Trigonal NaBa2TlI6 from first principles

This crystal was derived from KBa2TlI6 (R3) by replacing K by Na.

Our DFT code relaxed the cell in r2SCAN, with our DFT code's soft PAW datasets, plane waves to 500 eV, Gaussian smearing of 0.02 eV. That geometry also served for the hybrid HSE06 (VASP). A copy was also relaxed with PBEsol (our DFT code).

Computing times, on virtual CPUs of a shared Intel Xeon server
Method | k-points | One run
r2SCAN (our DFT code) | 4×4×4 | 2.7 min on 2 CPUs
PBEsol (our DFT code) | 4×4×4 | 1.8 min on 1 CPU
TASK (VASP) | 4×4×4 | not given
r2SCAN+D4 (our DFT code) | 4×4×4 | 89 s on 4 CPUs
HISS (our DFT code) | 2×2×2 | 2.8 min on 1 CPU
HSE06 (VASP) | 2×2×2 | not given
One run is the wall time to compute the 10-atom cell from scratch, at fixed geometry with those k-points, plus any analysis of its bands, orbitals and charges, which differs between methods.

Spin-orbit coupling is left out of the properties listed below, though the crystal holds I and Tl. The formation energy's elemental references include the I2 molecule.

The crystal is trigonal (R3). Its primitive cell in JSON:
{"lattice_angstrom": [[4.3049, 2.4854, 7.6656], [-4.3049, 2.4854, 7.6656], [0.0, -4.9709, 7.6656]], "species": ["Na", "I", "I", "I", "I", "I", "I", "Ba", "Ba", "Tl"], "fractional": [[0.0094, 0.0094, 0.0094], [0.3947, 0.8073, 0.1029], [0.8073, 0.1029, 0.3947], [0.1029, 0.3947, 0.8073], [0.2782, 0.9087, 0.6294], [0.9087, 0.6294, 0.2782], [0.6294, 0.2782, 0.9087], [0.7009, 0.7009, 0.7009], [0.2062, 0.2062, 0.2062], [0.5046, 0.5046, 0.5046]]}

Property | Method and value
Band gap (eV) | r2SCAN gives 4.16, HSE06 gives 4.54, PBEsol gives 3.61
Formation energy (eV/atom) | r2SCAN gives −1.799, PBEsol gives −1.599
Volume per atom (Å³) | r2SCAN gives 49.21, PBEsol gives 46.72
Bulk modulus (GPa) | PBEsol gives 14

In r2SCAN the gap is nearly direct; the valence edge is mainly I p.

At 0 K, r2SCAN finds a vibration that is very soft or unstable.